Relaxed structures: HfO2

In HfO2, one O atom in 16 (3-fold site) was replaced by H, N or P. All runs used one cell of 24 atoms, in which the atoms and the lattice relaxed.

H substituting for O (3-fold site) in HfO2 (P21/c), 1 in 16, spin-polarized, relaxed in PBE (Quantum ESPRESSO):
24
Lattice="4.2362 -0.0171 5.2308 -5.1539 5.2071 0.0139 -5.1214 -5.1746 0.0212" pbc="T T T"
O -7.363 1.324 0.087
O -2.286 1.369 0.129
O -5.592 -0.916 0.805
O -0.511 -0.849 0.822
Hf -3.899 0.238 1.104
Hf -9.023 0.285 1.091
Hf -1.708 -2.385 1.525
Hf -1.742 2.864 1.546
O -5.125 1.697 1.841
H -5.154 -3.493 1.906
O -3.278 -1.241 2.537
O -3.255 3.935 2.518
O -2.754 1.272 2.721
O -2.846 -3.926 2.753
O -0.935 -1.732 3.423
O -0.907 3.458 3.386
Hf -4.377 2.381 3.735
Hf -4.318 -2.772 3.768
Hf -2.108 -0.209 4.146
Hf 2.995 -0.253 4.16
O -0.377 0.875 4.41
O -5.578 0.904 4.484
O 1.407 -1.323 5.122
O -3.736 -1.318 5.172

N substituting for O (3-fold site) in HfO2 (P21/c), 1 in 16, spin-polarized, relaxed in PBE (Quantum ESPRESSO):
24
Lattice="4.2742 0.0052 5.2507 -5.1886 5.2189 0.0267 -5.1596 -5.1899 -0.0072" pbc="T T T"
O -7.503 1.363 0.135
O -2.383 1.351 0.127
O -5.648 -0.892 0.812
O -0.481 -0.86 0.822
Hf -9.075 0.235 1.105
Hf -3.934 0.231 1.102
Hf -1.674 -2.38 1.533
Hf -1.742 2.853 1.553
N -5.158 -3.48 1.812
O -5.124 1.744 1.823
O -3.276 -1.254 2.504
O -3.31 3.969 2.548
O -2.751 -3.913 2.746
O -2.802 1.274 2.758
O -0.931 -1.709 3.43
O -0.968 3.52 3.474
Hf -4.396 -2.798 3.729
Hf -4.388 2.411 3.742
Hf -2.138 -0.22 4.154
Hf 3.043 -0.2 4.17
O -0.427 0.89 4.436
O -5.563 0.906 4.451
O -3.713 -1.301 5.133
O 1.454 -1.329 5.142

P substituting for O (3-fold site) in HfO2 (P21/c), 1 in 16, spin-polarized, relaxed in PBE (Quantum ESPRESSO):
24
Lattice="4.3174 -0.0508 5.1773 -5.2943 5.4163 0.0141 -5.1246 -5.2478 -0.0227" pbc="T T T"
O -2.467 1.406 0.147
O -7.485 1.466 0.096
O -0.456 -0.77 0.902
O -5.901 -0.558 0.937
P -4.838 -2.994 1.028
Hf -8.98 0.229 1.061
Hf -4.052 0.31 1.143
Hf -1.645 -2.406 1.527
Hf -2 2.899 1.588
O -5.125 2.006 1.734
O -3.286 -1.203 2.515
O -3.395 4.118 2.601
O -2.729 -4.021 2.731
O -2.883 1.341 2.722
O -0.984 -1.802 3.455
O -1.076 3.407 3.487
Hf -4.372 -2.828 3.679
Hf -4.548 2.519 3.805
Hf 3.124 -0.304 4.132
Hf -2.139 -0.155 4.107
O -5.433 0.693 4.142
O -0.361 0.802 4.269
O -3.757 -1.366 5.088
O 1.57 -1.376 5.129
